Ho9VRe3Pb (P63/mmc)

The starting structure is that of Hf9Re4Ge (P63/mmc), with Hf replaced by Ho, the Re on one of its sites replaced by V, and Ge replaced by Pb.

Method
VASP relaxed the atoms and the lattice in PBE, with PBE PAW potentials (V_pv, Ho_3, Re, Pb_d), a 520 eV cutoff, Gaussian smearing of 0.1 eV and 3×3×3 k-points along the computed cell's own vectors. The spins are collinear and spin–orbit coupling is left out, so no moment has an orbital part. An atom's moment is the part within a sphere round it, so the atoms' moments needn't add up to the cell's.

Computing times, on virtual CPUs of a shared Intel Xeon server
Method | k-points | Work | Runs | Total CPU time
PBE (VASP) | 3×3×3 | 1 cell of 28 atoms, relaxed | 4 | 5.5 h
A total includes any relaxation, mostly from another method's geometry, and further runs for band edges, spin states, other properties or references, whose cells and meshes can differ.

A machine-learned potential finds that the relaxed structure, once disturbed, distorts and gains about 6 meV per atom or more. The 4f electrons of Ho are frozen in the core, as in Ho³⁺, so no computed moment includes theirs. By Hund's rules the free ion has 10 μB, from spin and orbit together, and a crystal's field can lower that. The PBE formation energy is against the pure elements, each relaxed by the same method, and has no fitted corrections. In a test on known compounds, such values lay typically 0.05 eV per atom from measured enthalpies, and over 0.18 in one case of ten. It doesn't show whether the crystal is stable against other compounds.

Structure
The crystal is hexagonal (P63/mmc). Its 28-atom cell in JSON:
{"lattice_angstrom": [[9.8121, 0.0, 0.0], [-4.9061, 8.4975, 0.0], [0.0, 0.0, 8.363]], "species": ["V", "V", "Ho", "Ho", "Ho", "Ho", "Ho", "Ho", "Ho", "Ho", "Ho", "Ho", "Ho", "Ho", "Ho", "Ho", "Ho", "Ho", "Ho", "Ho", "Re", "Re", "Re", "Re", "Re", "Re", "Pb", "Pb"], "fractional": [[0.0, 0.0, 0.5], [0.0, 0.0, 0.0], [0.1804, 0.8196, 0.4465], [0.1804, 0.3608, 0.4465], [0.6392, 0.8196, 0.4465], [0.8196, 0.1804, 0.5535], [0.8196, 0.6392, 0.5535], [0.3608, 0.1804, 0.5535], [0.8196, 0.1804, 0.9465], [0.8196, 0.6392, 0.9465], [0.3608, 0.1804, 0.9465], [0.1804, 0.8196, 0.0535], [0.1804, 0.3608, 0.0535], [0.6392, 0.8196, 0.0535], [0.5389, 0.4611, 0.25], [0.5389, 0.0777, 0.25], [0.9223, 0.4611, 0.25], [0.4611, 0.5389, 0.75], [0.4611, 0.9223, 0.75], [0.0777, 0.5389, 0.75], [0.9008, 0.0992, 0.25], [0.9008, 0.8015, 0.25], [0.1985, 0.0992, 0.25], [0.0992, 0.9008, 0.75], [0.0992, 0.1985, 0.75], [0.8015, 0.9008, 0.75], [0.3333, 0.6667, 0.25], [0.6667, 0.3333, 0.75]]}

Spin moments in μB, without the 4f electrons of Ho, in the same order of atoms:
PBE: 0.00 0.00 0.00 0.00 0.00 0.00 0.00 0.00 0.00 0.00 0.00 0.00 0.00 0.00 0.00 0.00 0.00 0.00 0.00 0.00 0.00 0.00 0.00 0.00 0.00 0.00 0.00 0.00

Results
Property | Method and value
Net spin moment of the 28-atom cell, without the 4f electrons of Ho | PBE gives 0.01 μB
Formation energy | PBE gives −0.037 eV/atom
Volume | PBE gives 24.90 Å³ per atom

In PBE the state given has no atom with a moment of 0.1 μB or more, and no gap or one of under 0.1 eV. Its spins started with sizes of 2.5 μB on V. The crystal was first relaxed from a start with parallel spins, and one other pattern of signs was then tried at that geometry. That ended with much the same moments as the first. An order that wasn't tried may lie lower. The relaxation kept the symmetry of the atoms and their starting spins. Any distortions of under 0.02 Å were then averaged out.